Relaxed structures: CdMg3O4

In CdMg3O4, every Mg atom was replaced by Co or Cu. Each began in the structure of CdMg3O4, and the atoms and the lattice relaxed within its symmetry.

CdMg3O4 (Pm), relaxed in revTPSS (VASP):
{"group": "Pm", "cell": {"a": 5.313, "b": 3.342, "c": 5.89, "beta": 90.44}, "sites": [["Cd", "1a", 0.5026, 0, 0.659], ["Mg", "1a", 0.0035, 0, 0.3279], ["Mg", "1b", 0.0031, 0.5, 0.8408], ["Mg", "1b", 0.501, 0.5, 0.1687], ["O", "1a", 0.0811, 0, 0.6639], ["O", "1a", 0.6283, 0, 0.3072], ["O", "1b", 0.1245, 0.5, 0.1685], ["O", "1b", 0.6346, 0.5, 0.8639]]}

CdMg3O4 (Pm), relaxed in PBE (SIESTA):
{"group": "Pm", "cell": {"a": 5.365, "b": 3.39, "c": 5.948, "beta": 90.31}, "sites": [["Cd", "1a", 0.504, 0, 0.6606], ["Mg", "1a", 0.0033, 0, 0.3281], ["Mg", "1b", 0.0031, 0.5, 0.8402], ["Mg", "1b", 0.5011, 0.5, 0.1683], ["O", "1a", 0.084, 0, 0.6643], ["O", "1a", 0.6265, 0, 0.3086], ["O", "1b", 0.1234, 0.5, 0.1684], ["O", "1b", 0.6333, 0.5, 0.8614]]}

CdCo3O4 (Pm), spin-polarized, not the ground state, relaxed in PBE (SIESTA):
{"group": "Pm", "cell": {"a": 5.433, "b": 3.306, "c": 5.78, "beta": 90.1}, "sites": [["Cd", "1a", 0.4875, 0, 0.6595], ["Co", "1a", 0.0064, 0, 0.322], ["Co", "1b", 0.5002, 0.5, 0.1744], ["Co", "1b", 0.9939, 0.5, 0.8442], ["O", "1a", 0.0767, 0, 0.665], ["O", "1a", 0.6421, 0, 0.3042], ["O", "1b", 0.1341, 0.5, 0.1647], ["O", "1b", 0.6378, 0.5, 0.866]]}

CdCu3O4 (Pm), relaxed in revTPSS (VASP):
{"group": "Pm", "cell": {"a": 5.227, "b": 3.416, "c": 5.477, "beta": 99.1}, "sites": [["Cd", "1a", 0.489, 0, 0.6213], ["Cu", "1a", 0.9944, 0, 0.3358], ["Cu", "1b", 0.0281, 0.5, 0.878], ["Cu", "1b", 0.4727, 0.5, 0.1155], ["O", "1a", 0.0695, 0, 0.7071], ["O", "1a", 0.6167, 0, 0.2531], ["O", "1b", 0.1552, 0.5, 0.2449], ["O", "1b", 0.6533, 0.5, 0.8442]]}

CdCu3O4 (Pm), relaxed in PBE (SIESTA):
{"group": "Pm", "cell": {"a": 5.297, "b": 3.404, "c": 5.632, "beta": 97.2}, "sites": [["Cd", "1a", 0.4992, 0, 0.6336], ["Cu", "1a", 0.9902, 0, 0.3334], ["Cu", "1b", 0.0276, 0.5, 0.8701], ["Cu", "1b", 0.473, 0.5, 0.1247], ["O", "1a", 0.0775, 0, 0.6935], ["O", "1a", 0.6159, 0, 0.2692], ["O", "1b", 0.1397, 0.5, 0.222], ["O", "1b", 0.6557, 0.5, 0.8534]]}
